Computed properties of CaMn2O3 (Immm)

CaMn2O3 was modelled from CaCu2O3 (Pmmn) by replacing Cu by Mn.

How was it computed?
The geometry is from r2SCAN (VASP, 520 eV cutoff) under symmetry constraints. Single-point runs followed with the hybrid HSE06 (VASP). Values from PBEsol (VASP) follow a separate relaxation.

Computing times, on virtual CPUs of a shared Intel Xeon server
Method | k-points | One run
r2SCAN (VASP) | 8×3×10 | not given
PBEsol (VASP) | 8×3×10 | not given
HSE06 (VASP) | 5×2×5 | not given
PBEsol+DMFT (w2dynamics) | 12×12×12 | 9.9 min on 8 CPUs
One run is the wall time to compute the 12-atom cell from scratch, at fixed geometry with those k-points, plus any analysis of its bands, orbitals and charges, which differs between methods. DMFT's k-points and times are for primitive cells, which can have fewer atoms, and one run covers its bands and all the iterations of its loop.

An atom moved by 1.2 Å as the cell relaxed, so its bonds may not be those that it was built with. The cell's proportions changed by 28% as it relaxed. The formation energy's elemental references include antiferromagnetic fcc Mn. The spins were started parallel, and another order may lie lower.

Where are the atoms?
Orthorhombic, Immm (No. 71), with a = 3.212 Å, b = 4.627 Å, c = 9.590 Å
O 2c (0, 0, 1/2), 4i (0, 0, 0.178)
Ca 2b (1/2, 0, 0)
Mn 4j (0, 1/2, 0.168)

Ca has 6 O at 2.31 to 2.34 Å; Mn has 6 O at 2.18 to 2.32 Å.

What does the calculation predict?
Property | r2SCAN | HSE06 | PBEsol
Band gap (eV) | 0.91 | 2.31 | 0.00
Formation energy (eV/atom) | −2.329 | n/a | −1.816
Spin moment per atom (μB) | 1.67 | 1.67 | 1.63
Volume per atom (Å³) | 11.88 | n/a | 11.56
Harmonic-mean hole mass (m_e) | 1.13 | n/a | n/a

In r2SCAN the valence edge is mainly Mn d and O p; the conduction edge is mainly Mn d. Dynamical mean-field theory (PBEsol+DMFT in w2dynamics; U = 6.8 eV and J = 0.76 eV on Mn d; a static U of 8 eV on O p) describes the paramagnet at 600 K. Such results depend on U and J, and a gap is typically 0.6 eV off. The paramagnet is an insulator, whose gap is set by a wide band with few states. It has a gap of about 3.7 eV and unscreened d moments of up to 4.9 μB.

What is known of its stability?
At 0 K, the machine-learned potential PET-OMat-S finds no imaginary vibration in a supercell of 48 atoms.